Crystal record: TaZrRuN3 (P-6)

This crystal was built from TaNbRuN3 (P-6; itself made from TaN by substitution) by replacing Nb by Zr.

Method
The geometry is from PBEsol (GPAW, 850 eV cutoff) under symmetry constraints. Values from the machine-learned potential PET-OMat-S follow a separate relaxation.

Computing times, on virtual CPUs of a shared server
Method | k-points | One run
PBEsol (GPAW) | 8×8×12 | 2.7 min on 6 CPUs
r2SCAN+rVV10 (VASP) | 8×8×12 | not given
PET-OMat-S | n/a | under 1 s on 1 CPU
One run is the wall time to compute the 6-atom cell from scratch, at fixed geometry with those k-points, plus any analysis of its bands, orbitals and charges, which differs between methods.

A machine-learned potential finds that this structure, once disturbed, distorts and gains at least 117 meV per atom. The density of states is a broadened average over interpolated bands, and can be 20% or more from the value at the Fermi level itself.

Structure
data_TaZrRuN3
_symmetry_space_group_name_H-M 'P-6'
_symmetry_Int_Tables_number 174
_cell_length_a 5.148
_cell_length_b 5.148
_cell_length_c 2.951
_cell_angle_alpha 90
_cell_angle_beta 90
_cell_angle_gamma 120
loop_
_atom_site_label
_atom_site_fract_x
_atom_site_fract_y
_atom_site_fract_z
N1 0.0038 0.4071 0
Zr1 0 0 0
Ru1 0.6667 0.3333 0.5
Ta1 0.3333 0.6667 0.5

Properties
Property | Method and value
Formation energy (eV/atom) | PBEsol gives −0.659, PET-OMat-S gives −0.528
Volume per atom (Å³) | PBEsol gives 11.29, PET-OMat-S gives 11.74
Density of states at E_F (states/eV per atom) | PBEsol gives 0.59

It has no band gap in PBEsol.

Stability
At 0 K, PET-OMat-S finds it unstable, with imaginary vibration at the zone centre (down to 111i cm⁻¹).